BaNb5VO16 (Amm2)

The starting structure is that of SrNb6O16 (Amm2), with the Nb on one of its sites replaced by V, and Sr replaced by Ba.

Method
VASP relaxed the atoms and the lattice in PBE+U, with PBE PAW potentials (O, V_pv, Nb_pv, Ba_sv_GW), a 520 eV cutoff, Gaussian smearing of 0.05 eV, U = 3.25 eV on V d and 6×3×3 k-points along the computed cell's own vectors. r2SCAN was run once at that geometry, with no U, from the same starting spins. The spins are collinear and spin–orbit coupling is left out, so no moment has an orbital part. An atom's moment is the part within a sphere round it, so the atoms' moments needn't add up to the cell's.

Computing times, on virtual CPUs of a shared Intel Xeon server
Method | k-points | Work | Runs | Total CPU time
PBE+U (VASP) | 6×3×3 | 1 cell of 23 atoms, relaxed | 3 | 64 min
r2SCAN (VASP) | 6×3×3 | 1 cell of 23 atoms, fixed geometry | 1 | 66 min
A total includes any relaxation, mostly from another method's geometry, and further runs for band edges, spin states, other properties or references, whose cells and meshes can differ.

A machine-learned potential finds that the relaxed structure, once disturbed, distorts and gains about 32 meV per atom or more. The PBE+U formation energy is against the pure elements, each relaxed by the same method but with no U on V. It includes the fitted corrections of Wang et al. (2021) that the Materials Project uses: −0.687 eV for each O and −1.700 eV for each V. In a test on known compounds, such values lay typically 0.05 eV per atom from measured enthalpies, and over 0.18 in one case of ten. It doesn't show whether the crystal is stable against other compounds.

Structure
The crystal is orthorhombic (Amm2). Its 23-atom cell in JSON:
{"lattice_angstrom": [[3.8814, 0.0, 0.0], [0.0, 5.2744, 7.5927], [0.0, -5.2744, 7.5927]], "species": ["O", "O", "O", "O", "O", "O", "O", "O", "O", "O", "O", "O", "O", "O", "O", "O", "V", "Nb", "Nb", "Nb", "Nb", "Nb", "Ba"], "fractional": [[0.0, 0.4786, 0.4786], [0.0, 0.1354, 0.1354], [0.0, 0.4666, 0.1623], [0.0, 0.1623, 0.4666], [0.0, 0.2347, 0.8578], [0.0, 0.8578, 0.2347], [0.0, 0.5598, 0.8208], [0.5, 0.0028, 0.0028], [0.5, 0.7801, 0.7801], [0.5, 0.2842, 0.6366], [0.5, 0.6366, 0.2842], [0.5, 0.0125, 0.365], [0.5, 0.365, 0.0125], [0.0, 0.0166, 0.7719], [0.0, 0.7719, 0.0166], [0.0, 0.8208, 0.5598], [0.0, 0.0115, 0.0115], [0.0, 0.9934, 0.3689], [0.0, 0.6177, 0.251], [0.0, 0.251, 0.6177], [0.0, 0.8011, 0.8011], [0.0, 0.3689, 0.9934], [0.5, 0.6007, 0.6007]]}

Spin moments in μB, in the same order of atoms:
PBE+U: 0.00 0.00 0.00 0.00 0.00 0.00 0.00 0.00 0.00 0.00 0.00 0.00 0.00 0.00 0.00 0.00 0.00 0.00 0.00 0.00 0.00 0.00 0.00
r2SCAN: 0.00 0.00 0.00 0.00 0.00 0.00 0.00 0.00 0.00 0.00 0.00 0.00 0.00 0.00 0.00 0.00 0.00 0.00 0.00 0.00 0.00 0.00 0.00

Results
Net spin moment of the 23-atom cell: PBE+U gives 0.00 μB, r2SCAN gives 0.00 μB
Formation energy: PBE+U gives −2.923 eV/atom
Volume: PBE+U gives 13.52 Å³ per atom

In PBE+U the state given has no atom with a moment of 0.1 μB or more, and a gap at the computed k-points. Its spins started with sizes of 3 μB on V and 0.6 μB on Nb. The crystal was relaxed from a start with parallel spins. No antiparallel start was tried, and one might keep its moments. The relaxation kept the symmetry of the atoms and their starting spins. Any distortions of under 0.02 Å were then averaged out.